Relaxed structures: BaI2

Films of BaI2 with (001) faces were cut to different thicknesses. Each has the bulk's composition, and bare surfaces. The in-plane lattice was held at the bulk's, and all atoms relaxed.

BaI2 (Pnma), relaxed in PBE (GPAW):
{"group": "Pnma", "cell": {"a": 8.99, "b": 5.443, "c": 10.868}, "sites": [["Ba", "4c", 0.2436, 0.25, 0.8907], ["I", "4c", 0.0182, 0.25, 0.1632], ["I", "4c", 0.1415, 0.25, 0.5767]]}

The (001) surface of BaI2 (Pnma), 5.4 Å film, relaxed in PBE (GPAW):
6
Lattice="8.9906 0 0 0 5.4429 0 0 0 16.5336" pbc="T T F"
I 3.71 1.361 6.556
I 8.192 4.082 6.565
Ba 6.742 1.361 8.276
Ba 2.249 4.082 8.258
I 0.798 1.361 9.968
I 5.281 4.082 9.977

The (001) surface of BaI2 (Pnma), 10.8 Å film, relaxed in PBE (GPAW):
12
Lattice="8.9906 0 0 0 5.4429 0 0 0 21.951" pbc="T T F"
I 3.692 1.361 5.585
I 8.21 4.082 5.569
Ba 6.744 1.361 7.266
Ba 2.245 4.082 7.299
I 0.781 1.361 8.993
I 5.3 4.082 8.978
I 5.276 1.361 12.957
I 0.805 4.082 12.973
Ba 2.248 1.361 14.685
Ba 6.74 4.082 14.652
I 8.187 1.361 16.366
I 3.715 4.082 16.382

The (001) surface of BaI2 (Pnma), 16.3 Å film, relaxed in PBE (GPAW):
18
Lattice="8.9906 0 0 0 5.4429 0 0 0 27.3683" pbc="T T F"
I 4.042 1.361 6.126
I 7.678 4.082 6.827
Ba 2.145 4.082 7.261
Ba 6.5 1.361 8.823
I 1.058 1.361 9.187
I 4.43 4.082 9.8
I 0.037 4.082 11.979
I 5.742 1.361 12.555
Ba 2.168 1.361 12.706
Ba 6.823 4.082 14.662
I 3.248 4.082 14.813
I 8.954 1.361 15.39
I 4.56 1.361 17.569
I 7.933 4.082 18.181
Ba 2.491 4.082 18.545
Ba 6.846 1.361 20.107
I 1.312 1.361 20.542
I 4.948 4.082 21.242

The (001) surface of BaI2 (Pnma), 21.7 Å film, relaxed in PBE (GPAW):
24
Lattice="8.9906 0 0 0 5.4429 0 0 0 32.7856" pbc="T T F"
I 4.032 1.361 6.169
I 7.635 4.082 6.877
Ba 2.117 4.082 7.281
Ba 6.481 1.361 8.88
I 1.022 1.361 9.17
I 4.363 4.082 9.878
I 0.177 4.082 12.021
I 5.979 1.361 12.549
Ba 2.355 1.361 12.582
I 3.473 4.082 14.568
Ba 7.013 4.082 14.751
I 0.305 1.361 15.458
I 4.8 1.361 17.327
Ba 2.517 4.082 18.035
I 7.969 4.082 18.217
I 1.484 1.361 20.237
Ba 6.851 1.361 20.203
I 4.672 4.082 20.765
I 8.858 4.082 22.908
I 5.518 1.361 23.616
Ba 1.985 1.361 23.906
Ba 6.612 4.082 25.505
I 3.14 4.082 25.909
I 8.528 1.361 26.617
